Hexagonal Co4AlGe from first principles

Co4AlGe was derived from Cu4InGe (P-6m2; itself made from Ni2In by substitution) by replacing Cu by Li, then replacing Li by Co, then replacing In by Al.

The geometry is from PBE (VASP, 500 eV cutoff) under symmetry constraints. Single-point runs followed with r2SCAN (VASP). Values from the machine-learned potential SevenNet-l3i5 follow a separate relaxation.

Computing times, on virtual CPUs of a shared server
Method | k-points | One run
PBE (VASP) | 10×10×8 | 2.3 min on 2 CPUs
r2SCAN (VASP) | 10×10×8 | 4 min on 4 CPUs
SevenNet-l3i5 | n/a | under 1 s on 1 CPU
One run is the wall time to compute the 6-atom cell from scratch, at fixed geometry with those k-points, plus any analysis of its bands, orbitals and charges, which differs between methods.

A machine-learned potential finds that this structure, once disturbed, distorts and gains at least 77 meV per atom. The density of states is a broadened average over interpolated bands, and can be 20% or more from the value at the Fermi level itself. Bulk Co4AlGe was computed with parallel spins. At its relaxed geometry under PBE, the lower of two antiparallel starts ends within 15 meV per magnetic atom, so the true order is left open.

The crystal is hexagonal, P-6m2 (No. 187), with a = 4.038 Å, c = 4.943 Å. Its sites are Co 2g (0, 0, 0.253), 1f (2/3, 1/3, 1/2), 1c (1/3, 2/3, 0); Ge 1e (2/3, 1/3, 0); Al 1d (1/3, 2/3, 1/2).

Formation energy (eV/atom): PBE gives −0.133, SevenNet-l3i5 gives −0.235
Spin moment per atom (μB): PBE gives 0.50, r2SCAN gives 0.92
Volume per atom (Å³): PBE gives 11.63, SevenNet-l3i5 gives 11.57
Bulk modulus (GPa): SevenNet-l3i5 gives 195
Density of states at E_F (states/eV per atom): PBE gives 1.60, r2SCAN gives 0.89

It has no band gap in PBE, and the states at the Fermi level are mainly Co d. Local-orbital LDA in the program CP2K disagrees on the spin moment per atom, giving 0.00 μB.

At 0 K, SevenNet-l3i5 finds it unstable, with imaginary vibration at the zone centre (down to 108i cm⁻¹).